Relaxed structures: SnSb2Te4

In SnSb2Te4, one Sn atom in 4 was replaced by As or Pt. All runs used one cell of 28 atoms, in which the atoms and the lattice relaxed.

As substituting for Sn in SnSb2Te4 (R-3m), 1 in 4, relaxed in r2SCAN+rVV10:
{"group": "R-3m", "cell": {"a": 8.671, "c": 41.448}, "sites": [["As", "3a", 0, 0, 0], ["Sb", "6c", 0, 0, 0.423], ["Sb", "18h", 0.0013, 0.5007, 0.5751], ["Sn", "9e", 0, 0.5, 0], ["Te", "6c", 0, 0, 0.1323], ["Te", "6c", 0, 0, 0.2884], ["Te", "18h", 0.003, 0.5015, 0.1304], ["Te", "18h", 0.012, 0.506, 0.7094]]}

As substituting for Sn in SnSb2Te4 (R-3m), 1 in 4, relaxed in rVV10:
{"group": "R-3m", "cell": {"a": 8.895, "c": 41.295}, "sites": [["As", "3a", 0, 0, 0], ["Sb", "6c", 0, 0, 0.4264], ["Sb", "18h", 0.0018, 0.5009, 0.5732], ["Sn", "9e", 0, 0.5, 0], ["Te", "6c", 0, 0, 0.1349], ["Te", "6c", 0, 0, 0.2873], ["Te", "18h", 0.0027, 0.5013, 0.1334], ["Te", "18h", 0.0141, 0.507, 0.7103]]}

Pt substituting for Sn in SnSb2Te4 (R-3m), 1 in 4, spin-polarized, relaxed in r2SCAN+rVV10:
{"group": "R-3m", "cell": {"a": 8.582, "c": 41.104}, "sites": [["Pt", "3a", 0, 0, 0], ["Sb", "6c", 0, 0, 0.4193], ["Sb", "18h", 0.0025, 0.5013, 0.5744], ["Sn", "9e", 0, 0.5, 0], ["Te", "6c", 0, 0, 0.1346], ["Te", "6c", 0, 0, 0.288], ["Te", "18h", 0.0111, 0.5055, 0.131], ["Te", "18h", 0.0266, 0.5133, 0.7076]]}

Pt substituting for Sn in SnSb2Te4 (R-3m), 1 in 4, spin-polarized, relaxed in rVV10 (doubtful):
{"group": "R-3m", "cell": {"a": 8.828, "c": 41.106}, "sites": [["Pt", "3a", 0, 0, 0], ["Sb", "6c", 0, 0, 0.4245], ["Sb", "18h", 0.0036, 0.5018, 0.5733], ["Sn", "9e", 0, 0.5, 0], ["Te", "6c", 0, 0, 0.1362], ["Te", "6c", 0, 0, 0.2871], ["Te", "18h", 0.0078, 0.5039, 0.1336], ["Te", "18h", 0.0308, 0.5154, 0.708]]}
